Hf5Ru4Ni (P4/mmm)

The starting structure is a calculated one from the Alexandria database (agm003639364).

How was it computed?
The geometry is from r2SCAN (our DFT code, 500 eV cutoff) under symmetry constraints. Single-point runs followed with the hybrid HSE06 (our DFT code). Values from PBEsol (our DFT code) and the machine-learned potential MACE-MPA-0 follow a separate relaxation.

Computing times, on virtual CPUs of a shared AMD EPYC server
Method | k-points | One run
r2SCAN (our DFT code) | 9×9×2 | 58 s on 1 CPU
r2SCAN (VASP) | 9×9×2 | not given
PBEsol (our DFT code) | 9×9×2 | 45 s on 1 CPU
mTASK (VASP) | 9×9×2 | not given
r2SCAN+rVV10 (our DFT code) | 9×9×2 | 36 s on 1 CPU
HSE06 (our DFT code) | 9×9×2 | 33 s on 8 CPUs
MACE-MPA-0 | n/a | under 1 s on 1 CPU
One run is the wall time to compute the 10-atom cell from scratch, at fixed geometry with those k-points, plus any analysis of its bands, orbitals and charges, which differs between methods.

The properties listed below are for a state with no moment on Ni. HSE06 tends to make a metal's bands too wide and its moments too large, so a GGA is often nearer to measurement. The density of states is a broadened average over interpolated bands, and can be 20% or more from the value at the Fermi level itself.

Where are the atoms?
Tetragonal, P4/mmm (No. 123), with a = 3.223 Å, c = 16.023 Å
Ni 1d (1/2, 1/2, 1/2)
Ru 2h (1/2, 1/2, 0.1011), 2h (1/2, 1/2, 0.3032)
Hf 1a (0, 0, 0), 2g (0, 0, 0.2019), 2g (0, 0, 0.4036)

What is known of its stability?
At 0 K, PBEsol finds no imaginary vibration at the zone centre, though MACE-MPA-0 finds it unstable, with imaginary vibration in a supercell of 40 atoms (down to 58i cm⁻¹).

What does the calculation predict?
Property | Method and value
Formation energy (eV/atom) | r2SCAN gives −0.750, PBEsol gives −0.675, MACE-MPA-0 gives −0.726
Volume per atom (Å³) | r2SCAN gives 16.65, PBEsol gives 16.33, MACE-MPA-0 gives 16.89
Bulk modulus (GPa) | PBEsol gives 200, MACE-MPA-0 gives 175
Density of states at E_F (states/eV per atom) | r2SCAN gives 0.57, HSE06 gives 0.40, PBEsol gives 0.60
Shear modulus (GPa) | PBEsol gives 84, MACE-MPA-0 gives 70
Debye temperature from elasticity (K) | PBEsol gives 325, MACE-MPA-0 gives 297

It has no band gap in r2SCAN, and the states at the Fermi level are mainly Hf d, Ni d and Ru d. It has none in HSE06 either.